Crystal record: NbW3S2Se6 (Cm)

The starting structure is that of WSe2 (P6_3/mmc), with 1/4 of the W replaced by Nb and 1/4 of the Se replaced by S in one ordered arrangement.

How was it computed?
We optimised the atoms and lattice with plane-wave PBE+D3(BJ), keeping the symmetry.

Computing times, on virtual CPUs of a shared Intel Xeon (Granite Rapids) server
Method | k-points | One run
PBE+D3(BJ) | 9×6×9 | 3.3 min on 8 CPUs
One run is the wall time to compute the 12-atom cell from scratch, at fixed geometry with those k-points, plus any analysis of its bands, orbitals and charges, which differs between methods.

The density of states is a broadened average over interpolated bands, and can be 20% or more from the value at the Fermi level itself. The orbitals' densities at the program's own Fermi level add up to more than the PBE+D3(BJ) density of states. Two such values in three are over 10% too low, and some by half. The formation energy's elemental references include the S8 molecule. The k-mesh alone can make changes of about 3% in the density of states, so its trend here is hardly resolved. A review of the runs doubts the density of states, as the average over energy may be far from the value at the Fermi level itself, and can even change the other way.

Where are the atoms?
The crystal is monoclinic (Cm). Its primitive cell in extended XYZ format, in Å:
12
Lattice="-3.2843 0 0 0 1.2425 -5.5475 1.6421 -12.8424 0.0001" pbc="T T T"
S 0 -3.73 -4.738
S 0 -10.269 -4.231
Se 0 -0.581 -4.041
Se -1.642 -7.728 -0.795
Se -1.642 -11.086 -1.554
Se -1.642 -1.245 -1.262
Se 0 -7.133 -3.54
Se -1.642 -4.507 -1.999
Nb 0 -9.618 -0.243
W -1.642 -2.05 -5.311
W 0 -2.658 -2.578
W -1.642 -8.996 -2.993

What does the calculation predict?
Formation energy (eV/atom): PBE+D3(BJ) gives −0.720
Volume per atom (Å³): PBE+D3(BJ) gives 19.50
Density of states within 0.4 eV of E_F (states/eV per atom): PBE+D3(BJ) gives 0.27

It has no band gap in PBE+D3(BJ), and the states at the Fermi level are mainly W d, Nb d and Se p. The tight-binding model GFN1-xTB disagrees on the volume per atom, giving 17.98 Å³.